Monoclinic BaNiPdGa from first principles

BaNiPdGa was built from BaPd2Ga (R-3m) by making a 1 + 1 superlattice of Pd and Ni (10-10) planes (on the ordered crystal's own axes).

The geometry is from r2SCAN (VASP, 520 eV cutoff) under symmetry constraints. Values from PBEsol (GPAW) and the machine-learned potential SevenNet-0 follow a separate relaxation.

Computing times, on virtual CPUs of a shared Intel Xeon server
Method | k-points | One run
r2SCAN (VASP) | 9×7×6 | not given
r2SCAN (GPAW) | 9×7×6 | 10 min on 8 CPUs
PBEsol (GPAW) | 9×7×6 | 3.6 min on 8 CPUs
SevenNet-0 | n/a | under 1 s on 1 CPU
PBEsol+DMFT (w2dynamics) | 8×6×6 | not given
One run is the wall time to compute the 8-atom cell from scratch, at fixed geometry with those k-points, plus any analysis of its bands, orbitals and charges, which differs between methods. DMFT's k-points and times are for primitive cells, which can have fewer atoms, and one run covers its bands and all the iterations of its loop.

The properties listed below are for a state with no moment on Ni. The density of states is a broadened average over interpolated bands, and can be 20% or more from the value at the Fermi level itself.

The crystal is monoclinic (P2/m). Its primitive cell in JSON:
{"lattice_angstrom": [[0.0, -4.3119, 0.0], [-5.5373, 0.0, 2.4862], [-5.5584, 0.0, -5.0193]], "species": ["Ga", "Ga", "Ni", "Ni", "Pd", "Pd", "Ba", "Ba"], "fractional": [[0.0, 0.0, 0.5], [0.5, 0.5, 0.0], [0.0, 0.3751, 0.1755], [0.0, 0.6249, 0.8245], [0.5, 0.8834, 0.6991], [0.5, 0.1166, 0.3009], [0.0, 0.0, 0.0], [0.5, 0.5, 0.5]]}

Property | Method and value
Formation energy (eV/atom) | r2SCAN gives −0.503, PBEsol gives −0.462, SevenNet-0 gives −0.496
Volume per atom (Å³) | r2SCAN gives 22.43, PBEsol gives 21.92, SevenNet-0 gives 23.19
Bulk modulus (GPa) | SevenNet-0 gives 53
Density of states within 0.4 eV of E_F (states/eV per atom) | r2SCAN gives 0.53, PBEsol gives 0.56

It has no band gap in r2SCAN. Dynamical mean-field theory (PBEsol+DMFT in w2dynamics; U = 8.5 eV and J = 0.93 eV on Ni d; U = 5.1 eV and J = 0.7 eV on Pd d) describes the paramagnet at 600 K. Such results depend on U and J. The paramagnet is a Fermi liquid. It has a mass enhancement of 1.2 and no large unscreened d moment.

At 0 K, SevenNet-0 finds no imaginary vibration in a supercell of 32 atoms.